Relaxed structures: InAl2Sb3

Films of InAl2Sb3 with (100) faces were cut to different thicknesses. Each has the bulk's composition, and bare surfaces. Indices refer to the conventional cell of the ordered crystal (I-4m2). On the cubic axes of the simpler crystal in which Al and In aren't told apart, (100) is of the type {110}. The in-plane lattice was held at the bulk's, and all atoms relaxed.

The (100) surface of InAl2Sb3 (I-4m2), 4.4 Å film, relaxed in r2SCAN (VASP):
12
Lattice="4.4634 0 0 0 18.8663 0 0 0 15.223" pbc="T T F"
Sb 0 7.841 5.948
Sb 0 14.57 6.19
Sb 0 1.915 6.528
In 2.232 9.099 7.067
Al 2.232 15.477 7.369
Al 2.232 2.98 7.555
Al 0 12.414 7.667
Al 0 6.043 7.854
In 0 18.532 8.156
Sb 2.232 11.348 8.695
Sb 2.232 5.137 9.033
Sb 2.232 17.275 9.275

The (100) surface of InAl2Sb3 (I-4m2), 4.4 Å film, relaxed in PBEsol (VASP):
12
Lattice="4.4534 0 0 0 18.7535 0 0 0 15.223" pbc="T T F"
Sb 0 7.798 5.942
Sb 0 14.499 6.158
Sb 0 1.912 6.529
In 2.227 9.035 7.079
Al 2.227 15.367 7.378
Al 2.227 2.962 7.586
Al 0 12.339 7.637
Al 0 5.99 7.845
In 0 18.412 8.144
Sb 2.227 11.289 8.694
Sb 2.227 5.122 9.065
Sb 2.227 17.175 9.281

The (100) surface of InAl2Sb3 (I-4m2), 6.7 Å film, relaxed in r2SCAN (VASP):
18
Lattice="4.4634 0 0 0 18.8663 0 0 0 17.446" pbc="T T F"
Sb 0 1.688 6.161
Sb 0 7.641 6.252
Sb 0 14.144 6.288
Al 2.232 2.953 6.929
In 2.232 9.172 6.922
Al 2.232 15.442 6.985
In 0 0.372 8.723
Sb 2.232 4.932 8.723
Al 0 6.507 8.723
Sb 2.232 11.367 8.723
Al 0 12.928 8.723
Sb 2.232 17.462 8.723
Al 2.232 2.953 10.517
In 2.232 9.172 10.524
Al 2.232 15.442 10.461
Sb 0 7.641 11.194
Sb 0 14.144 11.157
Sb 0 1.688 11.285

The (100) surface of InAl2Sb3 (I-4m2), 6.7 Å film, relaxed in PBEsol (VASP):
18
Lattice="4.4534 0 0 0 18.7535 0 0 0 17.446" pbc="T T F"
Sb 0 1.663 6.162
Sb 0 7.594 6.245
Sb 0 14.044 6.282
In 2.227 9.11 6.945
Al 2.227 2.921 6.963
Al 2.227 15.332 7.02
In 0 0.396 8.723
Sb 2.227 4.928 8.723
Al 0 6.503 8.723
Sb 2.227 11.309 8.723
Al 0 12.873 8.723
Sb 2.227 17.38 8.723
Al 2.227 15.332 10.426
Al 2.227 2.921 10.483
In 2.227 9.11 10.5
Sb 0 7.594 11.201
Sb 0 14.044 11.164
Sb 0 1.663 11.284

The (100) surface of InAl2Sb3 (I-4m2), 8.9 Å film, relaxed in r2SCAN (VASP):
24
Lattice="4.4634 0 0 0 18.8663 0 0 0 19.6689" pbc="T T F"
Sb 0 1.715 6.166
Sb 0 7.56 6.216
Sb 0 14.205 6.213
In 2.232 9.029 7.022
Al 2.232 2.898 7.066
Al 2.232 15.409 7.067
Al 0 12.811 8.51
In 0 0.244 8.609
Al 0 6.375 8.623
Sb 2.232 11.292 8.674
Sb 2.232 17.379 8.831
Sb 2.232 4.846 8.87
Sb 0 7.946 10.838
Sb 0 14.279 10.799
Sb 0 1.859 10.995
Al 2.232 15.809 11.046
In 2.232 9.677 11.06
Al 2.232 3.378 11.159
Al 0 5.976 12.602
Al 0 12.331 12.603
In 0 18.462 12.647
Sb 2.232 4.772 13.456
Sb 2.232 11.148 13.503
Sb 2.232 16.994 13.453

The (100) surface of InAl2Sb3 (I-4m2), 8.9 Å film, relaxed in PBEsol (VASP):
24
Lattice="4.4534 0 0 0 18.7535 0 0 0 19.6689" pbc="T T F"
Sb 0 1.694 6.162
Sb 0 7.529 6.21
Sb 0 14.109 6.202
Al 2.227 2.858 7.104
In 2.227 8.969 7.065
Al 2.227 15.286 7.113
Al 0 12.746 8.507
In 0 0.249 8.601
Al 0 6.353 8.613
Sb 2.227 11.233 8.7
Sb 2.227 17.287 8.845
Sb 2.227 4.831 8.883
Sb 0 7.91 10.824
Sb 0 14.208 10.786
Sb 0 1.856 10.969
In 2.227 9.626 11.068
Al 2.227 15.73 11.056
Al 2.227 3.37 11.162
Al 0 5.909 12.556
Al 0 12.235 12.565
In 0 18.346 12.603
Sb 2.227 4.733 13.467
Sb 2.227 11.07 13.507
Sb 2.227 16.906 13.459

The (100) surface of InAl2Sb3 (I-4m2), 11.1 Å film, relaxed in r2SCAN (VASP):
30
Lattice="4.4634 0 0 0 18.8663 0 0 0 21.8919" pbc="T T F"
Sb 0 1.658 6.127
Sb 0 7.586 6.26
Sb 0 14.082 6.286
Al 2.232 2.86 6.991
In 2.232 9.06 7.018
Al 2.232 15.325 7.053
In 0 0.203 8.584
Al 0 6.369 8.657
Sb 2.232 11.291 8.697
Al 0 12.805 8.658
Sb 2.232 17.349 8.738
Sb 2.232 4.844 8.751
Sb 0 1.793 10.946
Al 2.232 3.301 10.946
Sb 0 7.815 10.946
In 2.232 9.553 10.946
Sb 0 14.268 10.946
Al 2.232 15.818 10.946
Sb 2.232 4.844 13.141
Al 0 6.369 13.234
Sb 2.232 11.291 13.195
Al 0 12.805 13.234
Sb 2.232 17.349 13.154
In 0 0.203 13.308
Al 2.232 15.325 14.839
Al 2.232 2.86 14.901
In 2.232 9.06 14.874
Sb 0 7.586 15.632
Sb 0 14.082 15.606
Sb 0 1.658 15.765

The (100) surface of InAl2Sb3 (I-4m2), 11.1 Å film, relaxed in PBEsol (VASP):
30
Lattice="4.4534 0 0 0 18.7535 0 0 0 21.8919" pbc="T T F"
Sb 0 1.628 6.135
Sb 0 7.55 6.265
Sb 0 13.978 6.285
Al 2.227 2.817 7.029
In 2.227 9 7.06
Al 2.227 15.205 7.095
In 0 0.21 8.594
Al 0 6.346 8.66
Sb 2.227 11.233 8.712
Al 0 12.741 8.666
Sb 2.227 17.258 8.744
Sb 2.227 4.828 8.755
Sb 0 1.785 10.946
Al 2.227 3.289 10.946
Sb 0 7.776 10.946
In 2.227 9.498 10.946
Sb 0 14.194 10.946
Al 2.227 15.734 10.946
Sb 2.227 4.828 13.137
Sb 2.227 17.258 13.148
Al 0 6.346 13.232
Sb 2.227 11.233 13.18
Al 0 12.741 13.226
In 0 0.21 13.298
In 2.227 9 14.832
Al 2.227 15.205 14.797
Al 2.227 2.817 14.863
Sb 0 7.55 15.627
Sb 0 13.978 15.607
Sb 0 1.628 15.757
